Crystal record: Ca2CuB (R3m)

This crystal was derived from Ca2IrB (R3m) by replacing Ir by Cu.

We optimised the atoms and lattice with plane-wave r2SCAN in our DFT code, keeping the symmetry. For comparison we relaxed it with PBEsol (our DFT code).

Computing times, on virtual CPUs of a shared AMD EPYC server
Method | k-points | One run
r2SCAN (our DFT code) | 11×11×11 | 64 s on 1 CPU
PBEsol (our DFT code) | 11×11×11 | 48 s on 1 CPU
mBEEF (VASP) | 11×11×11 | not given
rSCAN (GPAW) | 11×11×11 | not given
HSE06 (our DFT code) | 9×9×9 | 75 s on 6 CPUs
HISS+SOC (our DFT code) | 9×9×9 | 3.2 min on 16 CPUs
One run is the wall time to compute the 4-atom cell from scratch, at fixed geometry with those k-points, plus any analysis of its bands, orbitals and charges, which differs between methods.

The plasma energy is the unscreened one, from the bands' slopes on the Fermi surface, which was sampled on a fine grid of its own, and not on the k-mesh. It is not the plasmon's energy, which is shifted by transitions between bands. Among metals that have been measured, Drude fits to optical data mostly come within 10% of such values for simple and noble metals. They are up to about 40% lower for transition metals and their compounds, and lower still for strongly correlated ones. The mean over directions is a root mean square, and can be far from the value in any one direction: here the values in the basal plane and along c differ by a factor of up to 1.9. The resistivity is only the part that phonons cause in a perfect, ordered crystal, by the Boltzmann equation with harmonic phonons and no thermal expansion. In tests, half of 74 compounds measured 1.1 to 2 times r2SCAN's value, or 1.2 to 2.1 times PBEsol's, in part from their defects. A quarter measured more, carbides often several times as much, and a few about a third less than was computed. The mean over directions is the inverse of the mean conductivity, and is near a polycrystal's value.

The crystal is trigonal (R3m). Its primitive cell in JSON:
{"lattice_angstrom": [[-3.8102, 0.0, 0.0], [1.9051, -3.2998, 0.0], [1.9051, 1.0999, 7.3609]], "species": ["B", "Ca", "Ca", "Cu"], "fractional": [[0.4853, 0.2427, 0.728], [0.9827, 0.9913, 0.974], [0.6546, 0.8273, 0.4818], [0.152, 0.576, 0.7281]]}

Formation energy (eV/atom): r2SCAN gives 0.025, PBEsol gives 0.042
Volume per atom (Å³): r2SCAN gives 23.14, PBEsol gives 22.33
Resistivity from phonons at 300 K (mean over directions), in μΩ cm: r2SCAN gives 26.8, PBEsol gives 28.9
Drude plasma energy (mean over directions), in eV: r2SCAN gives 3.63, PBEsol gives 3.52

It has no band gap in r2SCAN. It has none in HSE06 or HISS+SOC either.

At 0 K, r2SCAN finds no imaginary vibration in a supercell of 256 atoms. In r2SCAN it is unstable against its elements.